Relaxed structures: GaAl3N4

In GaAl3N4, one N atom in 16 was replaced by C, O or S. All runs used one cell of 32 atoms, in which the atoms and the lattice relaxed.

S substituting for N in GaAl3N4 (P-43m), 1 in 16, spin-polarized, relaxed in PBEsol (Quantum ESPRESSO):
{"group": "R3m", "cell": {"a": 12.64, "c": 7.721}, "sites": [["Al", "9b", 0.097, 0.194, 0.1531], ["Al", "9b", 0.1678, 0.0839, 0.8363], ["Al", "18c", 0.0022, 0.2498, 0.4995], ["Ga", "3a", 0, 0, 0.5428], ["Ga", "9b", 0.1678, 0.3356, 0.8307], ["N", "9b", 0.0001, 0.5, 0.2447], ["N", "9b", 0.0828, 0.1656, 0.9135], ["N", "9b", 0.1732, 0.0866, 0.5892], ["N", "18c", 0.0035, 0.2559, 0.2515], ["S", "3a", 0, 0, 0.249]]}
